Crystal record: Tb2EuNi2 (C2/m)

The starting structure is that of Tb3Ni2 (C2/m), with the Tb on one of its sites replaced by Eu.

Method
VASP relaxed the atoms and the lattice in PBE+U, with PBE PAW potentials (Ni_pv, Eu, Tb_3), a 520 eV cutoff, Gaussian smearing of 0.1 eV, U = 6 eV on Eu f and 7×7×3 k-points along the computed cell's own vectors. The spins are collinear and spin–orbit coupling is left out, so no moment has an orbital part. An atom's moment is the part within a sphere round it, so the atoms' moments needn't add up to the cell's. In a test, a search of spin orders like the one below ended with antiparallel spins for three in four known antiferromagnets, and with parallel ones for seven in eight ferromagnets.

Computing times, on virtual CPUs of a shared server
Method | k-points | Work | Runs | Total CPU time
PBE+U (VASP) | 7×7×3 | 1 cell of 10 atoms, relaxed | 16 | 64 h
A total includes any relaxation, mostly from another method's geometry, and further runs for band edges, spin states, other properties or references, whose cells and meshes can differ.

The 4f electrons of Tb are frozen in the core, as in Tb³⁺, so no computed moment includes theirs. By Hund's rules the free ion has 9 μB, from spin and orbit together, and a crystal's field can lower that. The PBE+U formation energy is against the pure elements, each relaxed by the same method, and has no fitted corrections. In a test on known compounds, such values lay typically 0.05 eV per atom from measured enthalpies, and over 0.18 in one case of ten. It doesn't show whether the crystal is stable against other compounds.

Results
Net spin moment of the 10-atom cell, without the 4f electrons of Tb: PBE+U gives 14.52 μB
Formation energy: PBE+U gives −0.261 eV/atom
Volume: PBE+U gives 24.32 Å³ per atom

In PBE+U the state given has parallel spins, and no gap or one of under 0.1 eV. Its spins started with sizes of 1.5 μB on Ni and 7 μB on Eu. The crystal was first relaxed from a start with the spin of Eu opposed to those of the 3d metals, and two other patterns of signs were then tried at that geometry. The first state is the one given. The nearest other had antiparallel spins that cancel, and lay 6 meV per atom of Eu above it. So small a difference leaves the true order open. The relaxation kept the symmetry of the atoms and their starting spins. Any distortions of under 0.02 Å were then averaged out.

Structure
The crystal is monoclinic (C2/m). Its 10-atom cell in extended XYZ format, in Å:
10
Lattice="0 -3.8636 0 -6.6328 1.9318 0.1358 2.6866 0 -9.5456" pbc="T T T"
Ni -0.028 -1.932 -1.252
Ni -3.918 0 -8.158
Ni -2.63 -1.932 -1.881
Ni -1.317 0 -7.529
Eu -0.774 0 -3.487
Eu -3.172 -1.932 -5.922
Tb -1.757 0 0.028
Tb -2.189 -1.932 -9.438
Tb -4.357 0 -2.77
Tb 0.411 -1.932 -6.64

Spin moments in μB, without the 4f electrons of Tb, in the same order of atoms:
PBE+U: −0.04 −0.04 −0.03 −0.03 6.76 6.76 0.02 0.02 0.04 0.04